Relaxed structures: BaTiO3

In BaTiO3, every Ba atom was replaced by Ca, Sr or Pb. Each began in the structure of BaTiO3, and the atoms and the lattice relaxed within its symmetry.

SrTiO3 (Pm-3m), held on the lattice of BaTiO3, relaxed in PBEsol (VASP):
{"group": "Pm-3m", "cell": {"a": 3.984}, "sites": [["O", "3d", 0, 0, 0.5], ["Sr", "1b", 0.5, 0.5, 0.5], ["Ti", "1a", 0, 0, 0]]}
